Relaxed structures: HOF

In HOF, every O atom was replaced by S or Se. Each began in the structure of HOF, and the atoms and the lattice relaxed within its symmetry.

HOF (P212121), relaxed in HSE06+D3 (VASP):
{"group": "P2_12_12_1", "cell": {"a": 4.152, "b": 4.799, "c": 6.061}, "sites": [["F", "4a", 0.1008, 0.7542, 0.8451], ["H", "4a", 0.0315, 0.0863, 0.2262], ["O", "4a", 0.1409, 0.2653, 0.193]]}

HOF (P212121), relaxed in rev-vdW-DF2 (VASP):
{"group": "P2_12_12_1", "cell": {"a": 4.003, "b": 4.776, "c": 5.804}, "sites": [["F", "4a", 0.0848, 0.7526, 0.8463], ["H", "4a", 0.0264, 0.0864, 0.2201], ["O", "4a", 0.1426, 0.2684, 0.1796]]}

HOF (P212121), relaxed in r2SCAN+D3(BJ) (VASP):
{"group": "P2_12_12_1", "cell": {"a": 3.907, "b": 4.757, "c": 5.658}, "sites": [["F", "4a", 0.0773, 0.7539, 0.8455], ["H", "4a", 0.0254, 0.0912, 0.2171], ["O", "4a", 0.1455, 0.2703, 0.1772]]}

HSF (P212121), relaxed in HSE06+D3 (VASP):
{"group": "P2_12_12_1", "cell": {"a": 3.648, "b": 6.09, "c": 7.262}, "sites": [["F", "4a", 0.0346, 0.7834, 0.8168], ["H", "4a", 0.1209, 0.0399, 0.1204], ["S", "4a", 0.2004, 0.2541, 0.1294]]}

HSF (P212121), relaxed in rev-vdW-DF2 (VASP) (doubtful: it relaxed to a cell whose proportions differ from the given one's by over 8%):
{"group": "P2_12_12_1", "cell": {"a": 3.437, "b": 5.661, "c": 7.368}, "sites": [["F", "4a", 0.0184, 0.7839, 0.8237], ["H", "4a", 0.1464, 0.0154, 0.1122], ["S", "4a", 0.184, 0.2544, 0.12]]}

HSF (P212121), relaxed in r2SCAN+D3(BJ) (VASP) (doubtful: it relaxed to a cell whose proportions differ from the given one's by over 8%):
{"group": "P2_12_12_1", "cell": {"a": 3.454, "b": 5.626, "c": 7.37}, "sites": [["F", "4a", 0.0389, 0.7782, 0.8191], ["H", "4a", 0.1241, 0.0212, 0.1166], ["S", "4a", 0.1769, 0.2575, 0.1211]]}
